Relaxed structures: MoO3

In MoO3, every O atom was replaced by S or Se. Each began in the structure of MoO3, and the atoms and the lattice relaxed within its symmetry.

MoO3 (P21/c), relaxed in PBEsol (VASP):
{"group": "P2_1/c", "cell": {"a": 7.273, "b": 7.63, "c": 10.667, "beta": 132.76}, "sites": [["Mo", "4e", 0.0415, 0.5361, 0.7863], ["Mo", "4e", 0.4677, 0.0342, 0.2127], ["O", "4e", 0.0356, 0.7387, 0.2513], ["O", "4e", 0.2138, 0.0093, 0.9953], ["O", "4e", 0.2234, 0.5244, 0.0049], ["O", "4e", 0.2789, 0.0314, 0.7787], ["O", "4e", 0.2792, 0.0314, 0.2796], ["O", "4e", 0.4832, 0.7388, 0.7656]]}

MoS3 (Pbcn), relaxed in PBEsol (VASP):
{"group": "Pbcn", "cell": {"a": 8.143, "b": 11.344, "c": 8.148}, "sites": [["Mo", "8d", 0.2463, 0.1937, 0.5001], ["S", "8d", 0.0002, 0.2585, 0.614], ["S", "8d", 0.1362, 0.2554, 0.2505], ["S", "8d", 0.2316, 0.0091, 0.4976]]}

MoSe3 (P21/c), relaxed in PBEsol (VASP):
{"group": "P2_1/c", "cell": {"a": 8.626, "b": 8.936, "c": 12.473, "beta": 133.05}, "sites": [["Mo", "4e", 0.0035, 0.0168, 0.253], ["Mo", "4e", 0.4954, 0.0176, 0.2469], ["Se", "4e", 0.1253, 0.7365, 0.762], ["Se", "4e", 0.1305, 0.5569, 0.9992], ["Se", "4e", 0.1472, 0.5328, 0.5042], ["Se", "4e", 0.3238, 0.12, 0.3254], ["Se", "4e", 0.3436, 0.0822, 0.8443], ["Se", "4e", 0.4721, 0.7339, 0.8205]]}
